Magnetic moments of Rb2TlFeF6 (Fm-3m)

The starting structure is Materials Project mp-1113644.

Method
VASP relaxed the atoms and the lattice in PBE+U, with PBE PAW potentials (F, Fe_pv, Rb_sv, Tl_d), a 520 eV cutoff, Gaussian smearing of 0.05 eV, U = 5.3 eV on Fe d and 4×4×4 k-points along the computed cell's own vectors. r2SCAN was run once at that geometry, with no U, from the same starting spins. The spins are collinear and spin–orbit coupling is left out, so no moment has an orbital part. An atom's moment is the part within a sphere round it, so the atoms' moments needn't add up to the cell's. In a test, such moments on V to Ni lay typically 0.2 to 0.4 μB from measured ordered moments. In a test, a search of spin orders like the one below ended with antiparallel spins for three in four known antiferromagnets, and with parallel ones for seven in eight ferromagnets.

Computing times, on virtual CPUs of a shared Intel Xeon server
Method | k-points | Work | Runs | Total CPU time
PBE+U (VASP) | 4×4×4 | 1 cell of 20 atoms, relaxed | 8 | 2.8 h
r2SCAN (VASP) | 4×4×4 | 1 cell of 20 atoms, fixed geometry | 1 | 92 min
A total includes any relaxation, mostly from another method's geometry, and further runs for band edges, spin states, other properties or references, whose cells and meshes can differ.

A machine-learned potential finds that the relaxed structure, once disturbed, distorts and gains about 14 meV per atom or more. The PBE+U formation energy is against the pure elements, each relaxed by the same method but with no U on Fe. It includes the fitted corrections of Wang et al. (2021) that the Materials Project uses: −0.462 eV for each F and −2.256 eV for each Fe. In a test on known compounds, such values lay typically 0.05 eV per atom from measured enthalpies, and over 0.18 in one case of ten. It doesn't show whether the crystal is stable against other compounds.

Structure
The crystal is cubic (Fm-3m). Its 20-atom cell in fractional coordinates:
a, b, c = 6.528, 6.528, 11.307 Å; α, β, γ = 106.78°, 73.22°, 120°
F 0.8191 0.6064 0.3936
F 0.3936 0.1809 0.3936
F 0.6809 0.8936 0.1064
F 0.1064 0.8936 0.1064
F 0.3936 0.6064 0.3936
F 0.1064 0.3191 0.1064
F 0.3191 0.1064 0.8936
F 0.8936 0.6809 0.8936
F 0.1809 0.3936 0.6064
F 0.6064 0.3936 0.6064
F 0.8936 0.1064 0.8936
F 0.6064 0.8191 0.6064
Fe 0 0 0
Fe 0.5 0.5 0.5
Rb 0.625 0.375 0.125
Rb 0.875 0.125 0.375
Rb 0.125 0.875 0.625
Rb 0.375 0.625 0.875
Tl 0.25 0.75 0.25
Tl 0.75 0.25 0.75

Spin moments in μB, in the same order of atoms:
PBE+U: −0.08 −0.08 0.08 0.08 −0.08 0.08 0.08 0.08 −0.08 −0.08 0.08 −0.08 4.41 −4.41 0.00 0.00 0.00 0.00 0.00 0.00
r2SCAN: −0.10 −0.10 0.10 0.10 −0.10 0.10 0.10 0.10 −0.10 −0.10 0.10 −0.10 4.27 −4.27 0.00 0.00 0.00 0.00 0.00 0.00

Results
Property | Method and value
Net spin moment of the 20-atom cell | PBE+U gives 0.00 μB, r2SCAN gives 0.00 μB
Formation energy | PBE+U gives −2.725 eV/atom
Volume | PBE+U gives 19.67 Å³ per atom

In PBE+U the state given has antiparallel spins that cancel, and a gap at the computed k-points. Its spins started with sizes of 5 μB on Fe. The cell was doubled to hold this order. The crystal was first relaxed from a start with parallel spins, and two other patterns of signs were then tried at that geometry. The lower lay 4 meV per atom of Fe below the first state, so it was relaxed in its turn and is the one given. The first had parallel spins, with a net moment of 10.00 μB for this cell. So small a difference leaves the true order open. The relaxation kept the symmetry of the atoms and their starting spins. Any distortions of under 0.02 Å were then averaged out.